Trigonal Sn2Zn3O5 from first principles

Sn2Zn3O5 was derived from Mg2Zn3O5 (R3m; itself made from ZnO by substitution) by replacing Mg by Sn.

Method
We optimised the atoms and lattice with plane-wave PBE in Quantum ESPRESSO, keeping the symmetry. For comparison we relaxed it with the machine-learned potential SevenNet-0.

Computing times, on virtual CPUs of a shared server
Method | k-points | One run
PBE (Quantum ESPRESSO) | 10×10×10 | 6.9 min on 16 CPUs
r2SCAN (VASP) | 10×10×10 | not given
SevenNet-0 | n/a | under 1 s on 1 CPU
One run is the wall time to compute the 10-atom cell from scratch, at fixed geometry with those k-points, plus any analysis of its bands, orbitals and charges, which differs between methods.

A machine-learned potential finds that this structure, once disturbed, distorts and gains at least 21 meV per atom.

Structure
The crystal is trigonal (R3m). Its primitive cell in POSCAR format:
Sn2Zn3O5
1.0
1.6671 2.8874 0
1.6671 -2.8874 0
-1.6671 -0.9625 -15.5168
O Sn Zn
5 2 3
Direct
0.6995 0.3498 0.0493
0.4775 0.7387 0.2162
0.3105 0.1553 0.4658
0.0878 0.5439 0.6317
0.9218 0.9609 0.8828
0.5933 0.7967 0.39
0.2044 0.6022 0.8066
0.0129 0.0065 0.0194
0.7905 0.3953 0.1858
0.4016 0.2008 0.6024

Zn has 4 O at 1.98 to 2.12 Å; Sn has 4 O at 2.26 to 2.71 Å.

Properties
Formation energy (eV/atom): PBE gives −1.146, SevenNet-0 gives −1.230
Volume per atom (Å³): PBE gives 14.94, SevenNet-0 gives 14.99

It has no band gap in PBE.

Stability
At 0 K, SevenNet-0 finds a vibration that is very soft or unstable.